Computed properties of In2CoAu3Sn3 (P3m1)

This crystal was derived from In2CuAu3Sn3 (P3m1; itself made from AuIn2 by substitution) by replacing Cu by Ag, then replacing Ag by Co.

How was it computed?
We optimised the atoms and lattice with plane-wave r2SCAN in our DFT code, keeping the symmetry. For comparison we relaxed it with the hybrid HSE06 (our DFT code).

Computing times, on virtual CPUs of a shared AMD EPYC server
Method | k-points | One run
r2SCAN (our DFT code) | 7×7×3 | 2.6 min on 1 CPU
r2SCAN (VASP) | 7×7×3 | not given
r2SCAN+rVV10 (our DFT code) | 7×7×3 | 1.9 min on 1 CPU
HSE06 (our DFT code) | 7×7×3 | 1.9 min on 12 CPUs
PBEsol+DMFT (w2dynamics) | 8×8×4 | not given
One run is the wall time to compute the 9-atom cell from scratch, at fixed geometry with those k-points, plus any analysis of its bands, orbitals and charges, which differs between methods. DMFT's k-points and times are for primitive cells, which can have fewer atoms, and one run covers its bands and all the iterations of its loop.

A machine-learned potential finds that this structure, once disturbed, distorts and gains at least 7 meV per atom. Under r2SCAN, the cell relaxed in another spin state than its last run found. The relaxed state has a net moment of 2.0 μB per cell, against 2.2, and lies 0.229 eV per cell lower. The last r2SCAN run on this cell left a force of 0.23 eV/Å, so it isn't at rest in the electronic state that this run found. r2SCAN tends to overstate a metal's moments. HSE06 tends to make a metal's bands too wide and its moments too large, so a GGA is often nearer to measurement. The density of states is a broadened average over interpolated bands, and can be 20% or more from the value at the Fermi level itself. Bulk In2CoAu3Sn3 was computed with parallel spins. At its relaxed geometry under PBEsol, the lower of two antiparallel starts ends about 35 meV per magnetic atom lower, so the moment, gap and stability given are not the ground state's. That test may not hold for r2SCAN, which finds much larger moments.

Where are the atoms?
data_In2CoAu3Sn3
_symmetry_space_group_name_H-M 'P3m1'
_symmetry_Int_Tables_number 156
_cell_length_a 4.62
_cell_length_b 4.62
_cell_length_c 11.18
_cell_angle_alpha 90
_cell_angle_beta 90
_cell_angle_gamma 120
loop_
_atom_site_label
_atom_site_fract_x
_atom_site_fract_y
_atom_site_fract_z
Co1 0.6667 0.3333 0.4108
In1 0 0 0.746
In2 0.3333 0.6667 0.086
Sn1 0.6667 0.3333 0.9149
Sn2 0.3333 0.6667 0.5731
Sn3 0 0 0.2742
Au1 0 0 0.0066
Au2 0.6667 0.3333 0.6548
Au3 0.3333 0.6667 0.3336

What does the calculation predict?
Formation energy (eV/atom): r2SCAN gives −0.028, HSE06 gives −0.109
Spin moment per atom (μB): r2SCAN gives 0.24, HSE06 gives 0.26
Volume per atom (Å³): r2SCAN gives 22.96, HSE06 gives 23.17
Density of states at E_F (states/eV per atom): r2SCAN gives 0.50, HSE06 gives 0.28

It has no band gap in r2SCAN. It has none in HSE06 either. PBEsol in our DFT code disagrees on the density of states at E_F, giving 0.77 states/eV per atom. Dynamical mean-field theory (PBEsol+DMFT in w2dynamics; U = 7.3 eV and J = 0.88 eV on Co d) describes the paramagnet at 600 K. Such results depend on U and J. The paramagnet is a bad metal, in which d electrons of Co scatter too strongly to form quasiparticles, so it has no mass enhancement. It has unscreened d moments of up to 1.8 μB.

What is known of its stability?
At 0 K, PBEsol in our DFT code finds a vibration that is very soft or unstable.